Relaxed structures: Sn2PtS6

Sheets with different numbers of (0001) layers were taken from layered Sn2PtS6, stacked as in the bulk. Each sheet stands free in vacuum, and its atoms and in-plane lattice relaxed.

Sn2PtS6 (R-3), relaxed in rev-vdW-DF2 (VASP):
{"group": "R-3", "cell": {"a": 6.317, "c": 16.933}, "sites": [["Pt", "3b", 0, 0, 0.5], ["S", "18f", 0.0047, 0.3112, 0.5825], ["Sn", "6c", 0, 0, 0.1687]]}

Sn2PtS6 (R-3), relaxed in r2SCAN+D3(BJ) (VASP):
{"group": "R-3", "cell": {"a": 6.262, "c": 17.248}, "sites": [["Pt", "3b", 0, 0, 0.5], ["S", "18f", 0.0033, 0.3122, 0.5803], ["Sn", "6c", 0, 0, 0.1681]]}

A sheet of Sn2PtS6 (R-3), 1 layer, relaxed in HSE06+D3 (VASP):
9
Lattice="6.228 0 0 -3.114 5.3936 0 0 0 15.7939" pbc="T T F"
S -0.966 1.923 6.518
S 1.932 3.596 6.518
S -0.966 5.269 6.518
Sn 0 0 7.897
Sn 3.114 1.798 7.897
Pt 0 3.596 7.897
S 0.966 1.923 9.276
S -1.932 3.596 9.276
S 0.966 5.269 9.276

A sheet of Sn2PtS6 (R-3), 1 layer, relaxed in rev-vdW-DF2 (VASP):
9
Lattice="6.2853 0 0 -3.1427 5.4433 0 0 0 15.7939" pbc="T T F"
S -0.97 1.948 6.493
S 1.941 3.629 6.493
S -0.97 5.31 6.493
Sn 0 0 7.897
Sn 3.143 1.814 7.897
Pt 0 3.629 7.897
S 0.97 1.948 9.301
S -1.941 3.629 9.301
S 0.97 5.31 9.301

A sheet of Sn2PtS6 (R-3), 1 layer, relaxed in r2SCAN+D3(BJ) (VASP):
9
Lattice="6.249 0 0 -3.1245 5.4118 0 0 0 15.7939" pbc="T T F"
S -0.97 1.928 6.505
S 1.94 3.608 6.505
S -0.97 5.288 6.505
Sn 0 0 7.897
Sn 3.125 1.804 7.897
Pt 0 3.608 7.897
S 0.97 1.928 9.289
S -1.94 3.608 9.289
S 0.97 5.288 9.289

A sheet of Sn2PtS6 (R-3), 2 layers, relaxed in HSE06+D3 (VASP):
18
Lattice="6.2305 0 0 -3.1153 5.3958 0 0 0 21.4434" pbc="T T F"
S -0.962 1.922 6.375
S 1.932 3.602 6.375
S -0.97 5.268 6.375
Sn 3.115 1.799 7.745
Sn 0 0 7.759
Pt 0 3.597 7.754
S 0.973 1.924 9.127
S -1.935 3.591 9.127
S 0.962 5.276 9.127
S 1.935 0.006 12.316
S 5.258 1.673 12.316
S 2.153 3.717 12.316
Pt 0 0 13.69
Sn 3.115 1.799 13.698
Sn 0 3.597 13.684
S 0.962 1.675 15.069
S -2.146 3.725 15.069
S 1.183 5.391 15.069

A sheet of Sn2PtS6 (R-3), 2 layers, relaxed in rev-vdW-DF2 (VASP):
18
Lattice="6.2981 0 0 -3.1491 5.4543 0 0 0 21.4434" pbc="T T F"
S -0.962 1.95 6.466
S 1.941 3.646 6.466
S -0.979 5.313 6.466
Sn 0 0 7.879
Sn 3.149 1.818 7.85
Pt 0 3.636 7.871
S 0.986 1.955 9.269
S -1.949 3.623 9.269
S 0.963 5.33 9.269
S 1.949 0.013 12.174
S 5.312 1.681 12.174
S 2.186 3.76 12.174
Pt 0 0 13.572
Sn 3.149 1.818 13.593
Sn 0 3.636 13.565
S 0.962 1.686 14.978
S -2.17 3.778 14.978
S 1.208 5.445 14.978

A sheet of Sn2PtS6 (R-3), 2 layers, relaxed in r2SCAN+D3(BJ) (VASP):
18
Lattice="6.2537 0 0 -3.1268 5.4158 0 0 0 21.4434" pbc="T T F"
S -0.964 1.927 6.428
S 1.94 3.618 6.428
S -0.977 5.287 6.428
Sn 0 0 7.83
Sn 3.127 1.805 7.806
Pt 0 3.611 7.819
S 0.98 1.933 9.206
S -1.943 3.601 9.206
S 0.963 5.298 9.206
S 1.943 0.01 12.237
S 5.274 1.678 12.237
S 2.164 3.728 12.237
Pt 0 0 13.624
Sn 3.127 1.805 13.637
Sn 0 3.611 13.614
S 0.964 1.684 15.015
S -2.15 3.739 15.015
S 1.187 5.408 15.015
